Relaxed structures: Pd3Ag2Sn

Films of Pd3Ag2Sn with (001) faces were cut to different thicknesses. Each has the bulk's composition, and bare surfaces. Indices refer to the conventional cell of the ordered crystal (P2/m). On the tetragonal axes of the simpler crystal in which Ag and Sn aren't told apart, (001) is of the type {101}. The in-plane lattice was held at the bulk's, and all atoms relaxed.

Pd3Ag2Sn (P2/m), relaxed in PBEsol:
{"group": "P2/m", "cell": {"a": 4.7, "b": 5.912, "c": 7.019, "beta": 98.61}, "sites": [["Ag", "1d", 0.5, 0, 0], ["Ag", "1e", 0.5, 0.5, 0], ["Ag", "2m", 0.184, 0, 0.3283], ["Pd", "2i", 0, 0.2493, 0], ["Pd", "4o", 0.3108, 0.2573, 0.6574], ["Sn", "2n", 0.1823, 0.5, 0.3176]]}

The (001) surface of Pd3Ag2Sn (P2/m), 6.9 Å film, relaxed in r2SCAN:
12
Lattice="4.7114 0 0 0 6.0019 0 0 0 17.7546" pbc="T T F"
Ag 1.483 0 6.537
Pd 3.852 1.552 6.619
Sn 1.469 3.001 6.578
Pd 3.852 4.45 6.619
Ag 3.335 0 8.877
Pd 0.979 1.512 8.877
Ag 3.335 3.001 8.877
Pd 0.979 4.49 8.877
Pd 2.818 1.552 11.136
Pd 2.818 4.45 11.136
Ag 0.475 0 11.217
Sn 0.489 3.001 11.176

The (001) surface of Pd3Ag2Sn (P2/m), 6.9 Å film, relaxed in PBEsol:
12
Lattice="4.6997 0 0 0 5.9125 0 0 0 17.7546" pbc="T T F"
Ag 1.529 0 6.554
Pd 3.889 1.514 6.641
Sn 1.516 2.956 6.589
Pd 3.889 4.398 6.641
Ag 3.326 0 8.877
Pd 0.976 1.482 8.877
Ag 3.326 2.956 8.877
Pd 0.976 4.431 8.877
Pd 2.763 1.514 11.114
Pd 2.763 4.398 11.114
Ag 0.424 0 11.2
Sn 0.437 2.956 11.166

The (001) surface of Pd3Ag2Sn (P2/m), 13.9 Å film, relaxed in r2SCAN:
24
Lattice="4.7114 0 0 0 6.0019 0 0 0 24.6948" pbc="T T F"
Ag 0.287 0 6.282
Sn 0.287 3.001 6.351
Pd 2.643 1.548 6.665
Pd 2.643 4.454 6.665
Pd 0.289 1.51 8.613
Pd 0.289 4.491 8.613
Ag 2.645 0 9.028
Ag 2.645 3.001 9
Sn 0.29 3.001 10.882
Ag 0.29 0 10.954
Pd 2.646 1.558 11.439
Pd 2.646 4.444 11.439
Pd 0.291 1.558 13.256
Pd 0.291 4.444 13.256
Ag 2.646 0 13.74
Sn 2.646 3.001 13.812
Ag 0.292 0 15.667
Ag 0.292 3.001 15.695
Pd 2.648 1.51 16.082
Pd 2.648 4.491 16.082
Pd 0.294 1.548 18.03
Pd 0.294 4.454 18.03
Sn 2.65 3.001 18.344
Ag 2.65 0 18.413

The (001) surface of Pd3Ag2Sn (P2/m), 13.9 Å film, relaxed in PBEsol:
24
Lattice="4.6997 0 0 0 5.9125 0 0 0 24.6948" pbc="T T F"
Ag 0.285 0 6.302
Sn 0.285 2.956 6.374
Pd 2.635 1.508 6.721
Pd 2.635 4.405 6.721
Pd 0.286 1.48 8.626
Pd 0.286 4.433 8.626
Ag 2.636 2.956 9.032
Ag 2.636 0 9.068
Ag 0.289 0 10.949
Sn 0.289 2.956 10.889
Pd 2.639 1.52 11.45
Pd 2.639 4.393 11.45
Pd 0.29 1.52 13.245
Pd 0.29 4.393 13.245
Ag 2.641 0 13.745
Sn 2.641 2.956 13.805
Ag 0.293 0 15.627
Ag 0.293 2.956 15.663
Pd 2.643 1.48 16.069
Pd 2.643 4.433 16.069
Pd 0.295 1.508 17.974
Pd 0.295 4.405 17.974
Sn 2.644 2.956 18.321
Ag 2.644 0 18.393

The (001) surface of Pd3Ag2Sn (P2/m), 20.8 Å film, relaxed in r2SCAN:
36
Lattice="4.7114 0 0 0 6.0019 0 0 0 31.635" pbc="T T F"
Ag 1.007 0 6.401
Sn 0.997 3.001 6.435
Pd 3.356 1.553 6.574
Pd 3.356 4.448 6.574
Pd 0.569 1.505 8.726
Pd 0.569 4.497 8.726
Ag 2.904 0 8.878
Ag 2.906 3.001 8.881
Sn 0.224 3.001 10.952
Ag 0.211 0 11.059
Pd 2.552 1.554 11.273
Pd 2.552 4.447 11.273
Pd 0.09 1.561 13.363
Pd 0.09 4.441 13.363
Ag 2.436 0 13.554
Sn 2.428 3.001 13.609
Ag 4.314 0 15.818
Pd 1.958 1.51 15.818
Ag 4.314 3.001 15.818
Pd 1.958 4.492 15.818
Sn 1.488 3.001 18.026
Ag 1.48 0 18.081
Pd 3.825 1.561 18.272
Pd 3.825 4.441 18.272
Pd 1.364 1.554 20.362
Pd 1.364 4.447 20.362
Ag 3.705 0 20.577
Sn 3.691 3.001 20.683
Ag 1.011 0 22.757
Ag 1.01 3.001 22.754
Pd 3.347 1.505 22.909
Pd 3.347 4.497 22.909
Pd 0.56 1.553 25.061
Pd 0.56 4.448 25.061
Ag 2.909 0 25.234
Sn 2.919 3.001 25.2

The (001) surface of Pd3Ag2Sn (P2/m), 20.8 Å film, relaxed in PBEsol:
36
Lattice="4.6997 0 0 0 5.9125 0 0 0 31.635" pbc="T T F"
Ag 1.478 0 6.524
Sn 1.465 2.956 6.544
Pd 3.824 1.516 6.662
Pd 3.824 4.397 6.662
Pd 0.943 1.473 8.837
Pd 0.943 4.44 8.837
Ag 3.272 0 8.931
Ag 3.267 2.956 8.928
Sn 0.446 2.956 11.034
Ag 0.445 0 11.143
Pd 2.777 1.52 11.283
Pd 2.777 4.393 11.283
Pd 0.162 1.523 13.426
Pd 0.162 4.389 13.426
Ag 2.498 0 13.555
Sn 2.502 2.956 13.622
Ag 4.303 0 15.818
Pd 1.953 1.476 15.818
Ag 4.303 2.956 15.818
Pd 1.953 4.436 15.818
Sn 1.404 2.956 18.013
Ag 1.408 0 18.08
Pd 3.744 1.523 18.209
Pd 3.744 4.389 18.209
Pd 1.129 1.52 20.352
Pd 1.129 4.393 20.352
Ag 3.461 0 20.492
Sn 3.46 2.956 20.601
Ag 0.634 0 22.704
Ag 0.639 2.956 22.707
Pd 2.963 1.473 22.798
Pd 2.963 4.44 22.798
Pd 0.082 1.516 24.973
Pd 0.082 4.397 24.973
Ag 2.428 0 25.111
Sn 2.441 2.956 25.091
